Relaxed structures: BiIn3Sb2Te9

Sheets with different numbers of layers were taken from layered BiIn3Sb2Te9, stacked as in the bulk. Each sheet stands free in vacuum, and its atoms and in-plane lattice relaxed.

BiIn3Sb2Te9 (Cm), relaxed in rVV10:
{"group": "Cm", "cell": {"a": 20.43, "b": 4.392, "c": 14.135, "beta": 127.13}, "sites": [["Bi", "2a", 0.3638, 0.5, 0.5322], ["In", "2a", 0.1951, 0, 0.1943], ["In", "2a", 0.2944, 0.5, 0.7965], ["In", "2a", 0.4673, 0, 0.13], ["Sb", "2a", 0.0366, 0.5, 0.8707], ["Sb", "2a", 0.1325, 0, 0.4647], ["Te", "2a", 0.0036, 0, 0.0091], ["Te", "2a", 0.0558, 0, 0.7406], ["Te", "2a", 0.1131, 0.5, 0.5943], ["Te", "2a", 0.166, 0.5, 0.3278], ["Te", "2a", 0.2153, 0.5, 0.0712], ["Te", "2a", 0.2895, 0, 0.9326], ["Te", "2a", 0.3339, 0, 0.6802], ["Te", "2a", 0.3788, 0, 0.3947], ["Te", "2a", 0.4542, 0.5, 0.2612]]}

A sheet of BiIn3Sb2Te9 (Cm), 1 layer, relaxed in r2SCAN+D3(BJ):
15
Lattice="11.2801 0.0032 0 -0.8074 4.1877 0 0 0 20.4655" pbc="T T F"
Te 4.808 0.927 6.579
Te 8.211 3.755 6.592
Te 0.856 2.337 6.697
In 2.434 0.469 8.288
Sb 9.755 1.881 8.294
Bi 5.664 3.264 8.262
Te 3.095 2.768 10.174
Te 0.061 0.012 10.332
Te 7.337 1.415 10.358
Sb 4.767 0.919 12.24
In 8.038 3.721 12.239
In 0.744 2.315 12.254
Te 2.357 0.454 13.805
Te 9.614 1.854 13.779
Te 5.569 3.245 13.838

A sheet of BiIn3Sb2Te9 (Cm), 1 layer, relaxed in rVV10:
15
Lattice="11.4669 -0.0041 0 -0.8235 4.2712 0 0 0 20.4655" pbc="T T F"
Te 4.897 0.944 6.493
Te 8.338 3.823 6.524
Te 0.859 2.381 6.615
In 2.486 0.479 8.212
Bi 5.755 3.325 8.221
Sb 9.909 1.911 8.266
Te 3.14 2.82 10.174
Te 0.049 0.009 10.343
Te 7.441 1.435 10.341
Sb 4.848 0.935 12.268
In 0.759 2.361 12.326
In 8.183 3.793 12.284
Te 2.405 0.464 13.895
Te 9.767 1.883 13.869
Te 5.668 3.308 13.899

A sheet of BiIn3Sb2Te9 (Cm), 2 layers, relaxed in r2SCAN+D3(BJ):
30
Lattice="11.2921 0.002 0 -0.8087 4.1944 0 0 0 30.5752" pbc="T T F"
Te 4.808 0.927 6.51
Te 8.216 3.759 6.49
Te 0.868 2.343 6.609
In 2.424 0.467 8.218
Sb 9.768 1.883 8.186
Bi 5.677 3.27 8.174
Te 3.121 2.777 10.1
Te 0.069 0.013 10.212
Te 7.351 1.417 10.278
In 0.748 2.319 12.122
Sb 4.773 0.92 12.166
In 8.02 3.721 12.162
Te 2.337 0.451 13.692
Te 9.637 1.858 13.661
Te 5.569 3.249 13.787
Te 7.17 1.382 16.763
Te 2.965 2.747 16.818
Te 10.324 4.166 16.897
Bi 4.638 0.894 18.483
In 0.572 2.285 18.516
Sb 7.923 3.703 18.463
Te 2.083 0.402 20.386
Te 9.517 1.835 20.5
Te 5.526 3.241 20.569
Sb 2.928 2.74 22.444
In 10.191 4.14 22.422
In 6.976 1.345 22.467
Te 0.505 2.273 23.981
Te 7.79 3.677 23.966
Te 4.522 0.872 24.061

A sheet of BiIn3Sb2Te9 (Cm), 2 layers, relaxed in rVV10:
30
Lattice="11.5324 0.0002 0 -0.8266 4.2872 0 0 0 30.5752" pbc="T T F"
Te 4.892 0.943 6.513
Te 8.365 3.836 6.47
Te 0.875 2.392 6.571
In 2.438 0.47 8.216
Sb 9.961 1.92 8.182
Bi 5.782 3.338 8.195
Te 0.07 0.013 10.246
Te 3.199 2.84 10.162
Te 7.505 1.447 10.325
Sb 4.862 0.937 12.241
In 0.751 2.368 12.208
In 8.151 3.795 12.287
Te 2.379 0.459 13.811
Te 9.838 1.897 13.791
Te 5.659 3.314 13.932
Te 7.321 1.411 16.622
Te 3.057 2.813 16.715
Te 10.572 4.262 16.743
Sb 8.113 3.787 18.338
Bi 4.752 0.916 18.422
In 0.579 2.335 18.415
Te 2.184 0.421 20.339
Te 9.761 1.882 20.413
Te 5.687 3.32 20.527
Sb 3.003 2.802 22.421
In 10.413 4.231 22.396
In 7.079 1.365 22.525
Te 0.525 2.325 23.98
Te 7.977 3.761 23.987
Te 4.596 0.886 24.113
